Relaxed structures: Ba3HfNb2O9

In Ba3HfNb2O9, every Hf atom was replaced by Zr or Sn. Each began in the structure of Ba3HfNb2O9, and the atoms and the lattice relaxed within its symmetry.

Ba3SnNb2O9 (P4/mmm), relaxed in r2SCAN (VASP):
{"group": "P4/mmm", "cell": {"a": 4.104, "c": 12.396}, "sites": [["Ba", "1b", 0, 0, 0.5], ["Ba", "2g", 0, 0, 0.1671], ["Nb", "2h", 0.5, 0.5, 0.3366], ["O", "1d", 0.5, 0.5, 0.5], ["O", "2f", 0, 0.5, 0], ["O", "2h", 0.5, 0.5, 0.1676], ["O", "4i", 0, 0.5, 0.3353], ["Sn", "1c", 0.5, 0.5, 0]]}
